Tetragonal TeO2Se from first principles

This crystal was modelled from WO2S (P4/mmm; itself made from WO3 by substitution) by replacing S by Se, then replacing W by Te.

GPAW relaxed the cell in PBE, with GPAW's PBE PAW data sets, plane waves to 800 eV, Gaussian smearing of 0.1 eV. A copy was also relaxed with the machine-learned potential PET-OMat-S.

Computing times, on virtual CPUs of a shared server
Method | k-points | One run
PBE (GPAW) | 9×9×7 | 79 s on 2 CPUs
SCAN (VASP) | 9×9×7 | not given
HSE03 (VASP) | 5×5×4 | not given
PET-OMat-S | n/a | under 1 s on 1 CPU
One run is the wall time to compute the 4-atom cell from scratch, at fixed geometry with those k-points, plus any analysis of its bands, orbitals and charges, which differs between methods.

A machine-learned potential finds that this structure, once disturbed, distorts and gains at least 510 meV per atom. The density of states is a broadened average over interpolated bands, and can be 20% or more from the value at the Fermi level itself. The Fermi velocity is from interpolated bands, which at times puts it 10 to 20% too low.

The crystal is tetragonal, P4/mmm (No. 123), with a = 3.908 Å, c = 5.612 Å. Its sites are O 2f (0, 1/2, 0); Se 1b (0, 0, 1/2); Te 1a (0, 0, 0).

Formation energy (eV/atom): PBE gives −0.119
Volume per atom (Å³): PBE gives 21.43, PET-OMat-S gives 21.85
Bulk modulus (GPa): PET-OMat-S gives 57
Density of states at E_F (states/eV per atom): PBE gives 0.79
Mean Fermi velocity (10⁵ m/s): PBE gives 3.7

It has no band gap in PBE, and the states at the Fermi level are mainly Se p.

At 0 K, PET-OMat-S finds it unstable, with imaginary vibration at the zone centre (down to 164i cm⁻¹).